Relaxed structures: InGaSe2

Biaxial strain was applied to InGaSe2 in the (0001) plane. Positive strain is tensile. The atoms and the rest of the lattice relaxed, so that the only stress is the imposed one.

InGaSe2 (P-3m1), relaxed in LDA (GPAW):
{"group": "P-3m1", "cell": {"a": 3.831, "c": 16.104}, "sites": [["Ga", "2d", "1/3", "2/3", 0.1645], ["In", "2d", "1/3", "2/3", 0.3241], ["Se", "2d", "1/3", "2/3", 0.5925], ["Se", "2d", "1/3", "2/3", 0.9055]]}

InGaSe2 (P-3m1), relaxed in r2SCAN+rVV10 (VASP):
{"group": "P-3m1", "cell": {"a": 3.879, "c": 16.588}, "sites": [["Ga", "2d", "1/3", "2/3", 0.1651], ["In", "2d", "1/3", "2/3", 0.3227], ["Se", "2d", "1/3", "2/3", 0.5962], ["Se", "2d", "1/3", "2/3", 0.9021]]}

InGaSe2 (P-3m1), -2.4% biaxial strain in the (0001) plane, relaxed in PBE+D3(BJ) (VASP):
{"group": "P-3m1", "cell": {"a": 3.8, "c": 16.628}, "sites": [["Ga", "2d", "1/3", "2/3", 0.1655], ["In", "2d", "1/3", "2/3", 0.3229], ["Se", "2d", "1/3", "2/3", 0.5919], ["Se", "2d", "1/3", "2/3", 0.9052]]}

InGaSe2 (P-3m1), -2.4% biaxial strain in the (0001) plane, relaxed in LDA (GPAW):
{"group": "P-3m1", "cell": {"a": 3.739, "c": 16.347}, "sites": [["Ga", "2d", "1/3", "2/3", 0.1659], ["In", "2d", "1/3", "2/3", 0.3228], ["Se", "2d", "1/3", "2/3", 0.5918], ["Se", "2d", "1/3", "2/3", 0.9057]]}

InGaSe2 (P-3m1), -1.2% biaxial strain in the (0001) plane, relaxed in PBE+D3(BJ) (VASP):
{"group": "P-3m1", "cell": {"a": 3.847, "c": 16.522}, "sites": [["Ga", "2d", "1/3", "2/3", 0.165], ["In", "2d", "1/3", "2/3", 0.3236], ["Se", "2d", "1/3", "2/3", 0.5923], ["Se", "2d", "1/3", "2/3", 0.9048]]}

InGaSe2 (P-3m1), -1.2% biaxial strain in the (0001) plane, relaxed in LDA (GPAW):
{"group": "P-3m1", "cell": {"a": 3.785, "c": 16.228}, "sites": [["Ga", "2d", "1/3", "2/3", 0.1652], ["In", "2d", "1/3", "2/3", 0.3235], ["Se", "2d", "1/3", "2/3", 0.5922], ["Se", "2d", "1/3", "2/3", 0.9055]]}

InGaSe2 (P-3m1), +1.2% biaxial strain in the (0001) plane, relaxed in PBE+D3(BJ) (VASP):
{"group": "P-3m1", "cell": {"a": 3.94, "c": 16.293}, "sites": [["Ga", "2d", "1/3", "2/3", 0.1636], ["In", "2d", "1/3", "2/3", 0.3247], ["Se", "2d", "1/3", "2/3", 0.5932], ["Se", "2d", "1/3", "2/3", 0.9047]]}

InGaSe2 (P-3m1), +1.2% biaxial strain in the (0001) plane, relaxed in LDA (GPAW):
{"group": "P-3m1", "cell": {"a": 3.877, "c": 15.974}, "sites": [["Ga", "2d", "1/3", "2/3", 0.1638], ["In", "2d", "1/3", "2/3", 0.3248], ["Se", "2d", "1/3", "2/3", 0.5928], ["Se", "2d", "1/3", "2/3", 0.9054]]}

InGaSe2 (P-3m1), +2.4% biaxial strain in the (0001) plane, relaxed in PBE+D3(BJ) (VASP):
{"group": "P-3m1", "cell": {"a": 3.987, "c": 16.149}, "sites": [["Ga", "2d", "1/3", "2/3", 0.1629], ["In", "2d", "1/3", "2/3", 0.3257], ["Se", "2d", "1/3", "2/3", 0.5933], ["Se", "2d", "1/3", "2/3", 0.9045]]}

InGaSe2 (P-3m1), +2.4% biaxial strain in the (0001) plane, relaxed in LDA (GPAW):
{"group": "P-3m1", "cell": {"a": 3.923, "c": 15.821}, "sites": [["Ga", "2d", "1/3", "2/3", 0.1628], ["In", "2d", "1/3", "2/3", 0.3256], ["Se", "2d", "1/3", "2/3", 0.593], ["Se", "2d", "1/3", "2/3", 0.9055]]}

InGaSe2 (P-3m1), +2.4% biaxial strain in the (0001) plane, relaxed in r2SCAN+rVV10 (VASP):
{"group": "P-3m1", "cell": {"a": 3.973, "c": 16.339}, "sites": [["Ga", "2d", "1/3", "2/3", 0.1638], ["In", "2d", "1/3", "2/3", 0.3241], ["Se", "2d", "1/3", "2/3", 0.5968], ["Se", "2d", "1/3", "2/3", 0.9018]]}

InGaSe2 (P-3m1), +2.4% biaxial strain in the (0001) plane, other dimensions held, relaxed in PBE+D3(BJ) (VASP):
{"group": "P-3m1", "cell": {"a": 3.987, "c": 16.411}, "sites": [["Ga", "2d", "1/3", "2/3", 0.1642], ["In", "2d", "1/3", "2/3", 0.3248], ["Se", "2d", "1/3", "2/3", 0.5951], ["Se", "2d", "1/3", "2/3", 0.9025]]}

InGaSe2 (P-3m1), +2.4% biaxial strain in the (0001) plane, other dimensions held, relaxed in LDA (GPAW):
{"group": "P-3m1", "cell": {"a": 3.923, "c": 16.104}, "sites": [["Ga", "2d", "1/3", "2/3", 0.1643], ["In", "2d", "1/3", "2/3", 0.3246], ["Se", "2d", "1/3", "2/3", 0.5952], ["Se", "2d", "1/3", "2/3", 0.9032]]}
